Cubic Ho3Mn4Ga4 from first principles

The starting structure is that of Eu3Ni4Ga4 (I-43m), with Eu replaced by Ho, and Ni replaced by Mn.

VASP relaxed the atoms and the lattice in PBE, with PBE PAW potentials (Mn_pv, Ga_d, Ho_3), a 520 eV cutoff, Gaussian smearing of 0.1 eV and 5×5×5 k-points along the computed cell's own vectors. The spins are collinear and spin–orbit coupling is left out, so no moment has an orbital part. An atom's moment is the part within a sphere round it, so the atoms' moments needn't add up to the cell's. In a test, such moments on V to Ni lay typically 0.2 to 0.4 μB from measured ordered moments. In a test, a search of spin orders like the one below ended with antiparallel spins for three in four known antiferromagnets, and with parallel ones for seven in eight ferromagnets.

Computing times, on virtual CPUs of a shared Intel Xeon server
Method | k-points | Work | Runs | Total CPU time
PBE (VASP) | 5×5×5 | 1 cell of 11 atoms, relaxed | 9 | 3.7 h
A total includes any relaxation, mostly from another method's geometry, and further runs for band edges, spin states, other properties or references, whose cells and meshes can differ.

The 4f electrons of Ho are frozen in the core, as in Ho³⁺, so no computed moment includes theirs. By Hund's rules the free ion has 10 μB, from spin and orbit together, and a crystal's field can lower that. The PBE formation energy is against the pure elements, each relaxed by the same method, and has no fitted corrections. In a test on known compounds, such values lay typically 0.05 eV per atom from measured enthalpies, and over 0.18 in one case of ten. It doesn't show whether the crystal is stable against other compounds.

The crystal is cubic, I-43m (No. 217), with a = 7.497 Å. These and the sites are of the conventional cell, and the computed one has 11 atoms.

Element | Site | Position | Spin moment in PBE, without the 4f electrons of Ho (μB)
Mn | 8c | 0.1189, 0.1189, 0.8811 | 2.51
Ga | 8c | 0.1968, 0.1968, 0.1968 | −0.05
Ho | 6b | 0, 0, 1/2 | −0.10

Property | Method and value
Net spin moment of the 11-atom cell, without the 4f electrons of Ho | PBE gives 9.99 μB
Formation energy | PBE gives −0.236 eV/atom
Volume | PBE gives 19.15 Å³ per atom

In PBE the state given has parallel spins, and no gap or one of under 0.1 eV. Its spins started with sizes of 4 μB on Mn. The crystal was first relaxed from a start with parallel spins, and two other patterns of signs were then tried at that geometry. The first state is the one given. The nearest other had antiparallel spins that cancel, and lay 36 meV per atom of Mn above it. An order that wasn't tried may lie lower. The relaxation kept the symmetry of the atoms and their starting spins. Any distortions of under 0.02 Å were then averaged out.